Relaxed structures: HfZrTiSe6

Biaxial strain was applied to a sheet of HfZrTiSe6 in its plane. Positive strain is tensile. Only the atoms relaxed in the strained cells.

A sheet of HfZrTiSe6, relaxed in PBE (GPAW):
9
Lattice="9.8099 -0.0021 0 -0.7016 3.6454 0 0 0 16.2121" pbc="T T F"
Se 8.409 1.619 6.494
Se 4.822 2.818 6.542
Se 2.184 0.42 6.568
Hf 0.035 0.007 8.078
Zr 6.27 1.207 8.128
Ti 2.8 2.429 8.1
Se 4.109 0.791 9.638
Se 0.769 2.038 9.654
Se 7.036 3.244 9.713

A sheet of HfZrTiSe6, relaxed in PBEsol (SIESTA):
9
Lattice="9.6986 -0.0018 0 -0.6935 3.6034 0 0 0 16.2121" pbc="T T F"
Se 8.318 1.601 6.498
Se 4.769 2.786 6.534
Se 2.152 0.414 6.563
Hf 0.037 0.007 8.079
Zr 6.196 1.193 8.126
Ti 2.768 2.401 8.1
Se 4.066 0.783 9.646
Se 0.753 2.013 9.656
Se 6.962 3.208 9.712

A sheet of HfZrTiSe6, -2.4% biaxial strain in its plane, relaxed in PBE (GPAW):
9
Lattice="9.5745 -0.0021 0 -0.6848 3.5579 0 0 0 16.2121" pbc="T T F"
Se 2.13 0.41 6.531
Se 8.207 1.58 6.454
Se 4.705 2.75 6.498
Hf 0.034 0.007 8.082
Zr 6.119 1.178 8.123
Ti 2.734 2.371 8.1
Se 4.013 0.772 9.676
Se 0.751 1.989 9.697
Se 6.866 3.166 9.755

A sheet of HfZrTiSe6, -2.4% biaxial strain in its plane, relaxed in PBEsol (SIESTA):
9
Lattice="9.4663 -0.0017 0 -0.6769 3.517 0 0 0 16.2121" pbc="T T F"
Se 2.1 0.404 6.526
Se 8.119 1.563 6.458
Se 4.654 2.719 6.489
Hf 0.036 0.007 8.083
Zr 6.047 1.164 8.122
Ti 2.703 2.344 8.1
Se 3.97 0.764 9.684
Se 0.736 1.965 9.698
Se 6.794 3.131 9.754

A sheet of HfZrTiSe6, -1.2% biaxial strain in its plane, relaxed in PBE (GPAW):
9
Lattice="9.6922 -0.0021 0 -0.6932 3.6017 0 0 0 16.2121" pbc="T T F"
Se 2.157 0.415 6.549
Se 8.308 1.599 6.474
Se 4.763 2.784 6.521
Hf 0.035 0.007 8.08
Zr 6.194 1.192 8.126
Ti 2.767 2.4 8.1
Se 4.061 0.782 9.657
Se 0.76 2.014 9.675
Se 6.951 3.205 9.734

A sheet of HfZrTiSe6, -1.2% biaxial strain in its plane, relaxed in PBEsol (SIESTA):
9
Lattice="9.5827 -0.0017 0 -0.6852 3.5603 0 0 0 16.2121" pbc="T T F"
Se 2.125 0.409 6.543
Se 8.218 1.582 6.478
Se 4.712 2.753 6.512
Hf 0.036 0.007 8.08
Zr 6.122 1.178 8.126
Ti 2.736 2.373 8.099
Se 4.017 0.773 9.665
Se 0.745 1.989 9.676
Se 6.879 3.17 9.734

A sheet of HfZrTiSe6, +1.2% biaxial strain in its plane, relaxed in PBE (GPAW):
9
Lattice="9.9277 -0.0021 0 -0.71 3.6891 0 0 0 16.2121" pbc="T T F"
Se 8.512 1.638 6.514
Se 2.211 0.425 6.586
Se 4.88 2.852 6.564
Hf 0.034 0.006 8.075
Zr 6.343 1.221 8.131
Ti 2.832 2.458 8.1
Se 4.159 0.8 9.62
Se 0.779 2.063 9.633
Se 7.121 3.284 9.693

A sheet of HfZrTiSe6, +1.2% biaxial strain in its plane, relaxed in PBEsol (SIESTA):
9
Lattice="9.8154 -0.0018 0 -0.7019 3.6468 0 0 0 16.2121" pbc="T T F"
Se 8.419 1.62 6.518
Se 2.179 0.419 6.581
Se 4.828 2.82 6.557
Hf 0.035 0.007 8.075
Zr 6.269 1.207 8.131
Ti 2.798 2.429 8.1
Se 4.114 0.792 9.628
Se 0.762 2.038 9.634
Se 7.049 3.248 9.691

A sheet of HfZrTiSe6, +2.4% biaxial strain in its plane, relaxed in PBE (GPAW):
9
Lattice="10.0454 -0.0022 0 -0.7185 3.7329 0 0 0 16.2121" pbc="T T F"
Se 8.612 1.658 6.534
Se 2.236 0.43 6.604
Se 4.938 2.886 6.585
Hf 0.036 0.007 8.073
Zr 6.42 1.236 8.134
Ti 2.867 2.487 8.099
Se 4.207 0.81 9.601
Se 0.787 2.087 9.612
Se 7.206 3.322 9.672

A sheet of HfZrTiSe6, +2.4% biaxial strain in its plane, relaxed in PBEsol (SIESTA):
9
Lattice="9.9318 -0.0018 0 -0.7102 3.69 0 0 0 16.2121" pbc="T T F"
Se 8.519 1.64 6.538
Se 2.205 0.424 6.6
Se 4.885 2.854 6.578
Hf 0.037 0.007 8.073
Zr 6.345 1.221 8.133
Ti 2.832 2.458 8.1
Se 4.162 0.801 9.609
Se 0.77 2.062 9.613
Se 7.131 3.286 9.67
